Relaxed structures: Ba2AlTaO6

In Ba2AlTaO6, every Al atom was replaced by Sc, Ga, In or La. Each began in the structure of Ba2AlTaO6, and the atoms and the lattice relaxed within its symmetry.

Ba2AlTaO6 (P4/mmm), relaxed in TPSS (VASP):
{"group": "P4/mmm", "cell": {"a": 4.019, "c": 8.023}, "sites": [["Al", "1b", 0, 0, 0.5], ["Ba", "2h", 0.5, 0.5, 0.2749], ["O", "2e", 0, 0.5, 0.5], ["O", "2f", 0, 0.5, 0], ["O", "2g", 0, 0, 0.2475], ["Ta", "1a", 0, 0, 0]]}

Ba2ScTaO6 (P4/mmm), relaxed in TPSS (VASP):
{"group": "P4/mmm", "cell": {"a": 4.118, "c": 8.335}, "sites": [["Ba", "2h", 0.5, 0.5, 0.2712], ["O", "2e", 0, 0.5, 0.5], ["O", "2f", 0, 0.5, 0], ["O", "2g", 0, 0, 0.235], ["Sc", "1b", 0, 0, 0.5], ["Ta", "1a", 0, 0, 0]]}

Ba2GaTaO6 (P4/mmm), relaxed in PBE (VASP):
{"group": "P4/mmm", "cell": {"a": 4.054, "c": 8.31}, "sites": [["Ba", "2h", 0.5, 0.5, 0.2742], ["Ga", "1b", 0, 0, 0.5], ["O", "2e", 0, 0.5, 0.5], ["O", "2f", 0, 0.5, 0], ["O", "2g", 0, 0, 0.238], ["Ta", "1a", 0, 0, 0]]}

Ba2GaTaO6 (P4/mmm), relaxed in TPSS (VASP):
{"group": "P4/mmm", "cell": {"a": 4.038, "c": 8.225}, "sites": [["Ba", "2h", 0.5, 0.5, 0.2741], ["Ga", "1b", 0, 0, 0.5], ["O", "2e", 0, 0.5, 0.5], ["O", "2f", 0, 0.5, 0], ["O", "2g", 0, 0, 0.2401], ["Ta", "1a", 0, 0, 0]]}

Ba2InTaO6 (P4/mmm), unstable to distortion according to a learned potential, relaxed in PBE (VASP):
{"group": "P4/mmm", "cell": {"a": 4.163, "c": 8.552}, "sites": [["Ba", "2h", 0.5, 0.5, 0.2695], ["In", "1b", 0, 0, 0.5], ["O", "2e", 0, 0.5, 0.5], ["O", "2f", 0, 0.5, 0], ["O", "2g", 0, 0, 0.2283], ["Ta", "1a", 0, 0, 0]]}

Ba2InTaO6 (P4/mmm), unstable to distortion according to a learned potential, relaxed in TPSS (VASP):
{"group": "P4/mmm", "cell": {"a": 4.15, "c": 8.476}, "sites": [["Ba", "2h", 0.5, 0.5, 0.2698], ["In", "1b", 0, 0, 0.5], ["O", "2e", 0, 0.5, 0.5], ["O", "2f", 0, 0.5, 0], ["O", "2g", 0, 0, 0.2299], ["Ta", "1a", 0, 0, 0]]}

Ba2LaTaO6 (P4/mmm), unstable to distortion according to a learned potential, relaxed in PBE (VASP):
{"group": "P4/mmm", "cell": {"a": 4.388, "c": 8.835}, "sites": [["Ba", "2h", 0.5, 0.5, 0.2566], ["La", "1b", 0, 0, 0.5], ["O", "2e", 0, 0.5, 0.5], ["O", "2f", 0, 0.5, 0], ["O", "2g", 0, 0, 0.2171], ["Ta", "1a", 0, 0, 0]]}

Ba2LaTaO6 (P4/mmm), unstable to distortion according to a learned potential, relaxed in TPSS (VASP):
{"group": "P4/mmm", "cell": {"a": 4.375, "c": 8.79}, "sites": [["Ba", "2h", 0.5, 0.5, 0.2567], ["La", "1b", 0, 0, 0.5], ["O", "2e", 0, 0.5, 0.5], ["O", "2f", 0, 0.5, 0], ["O", "2g", 0, 0, 0.2179], ["Ta", "1a", 0, 0, 0]]}

Ba2ScTaO6 (P4/mmm), held on the lattice of Ba2AlTaO6, relaxed in PBE (VASP):
{"group": "P4/mmm", "cell": {"a": 4.032, "c": 8.09}, "sites": [["Ba", "2h", 0.5, 0.5, 0.2707], ["O", "2e", 0, 0.5, 0.5], ["O", "2f", 0, 0.5, 0], ["O", "2g", 0, 0, 0.2385], ["Sc", "1b", 0, 0, 0.5], ["Ta", "1a", 0, 0, 0]]}

Ba2ScTaO6 (P4/mmm), held on the lattice of Ba2AlTaO6, relaxed in TPSS (VASP):
{"group": "P4/mmm", "cell": {"a": 4.019, "c": 8.021}, "sites": [["Ba", "2h", 0.5, 0.5, 0.2701], ["O", "2e", 0, 0.5, 0.5], ["O", "2f", 0, 0.5, 0], ["O", "2g", 0, 0, 0.2395], ["Sc", "1b", 0, 0, 0.5], ["Ta", "1a", 0, 0, 0]]}
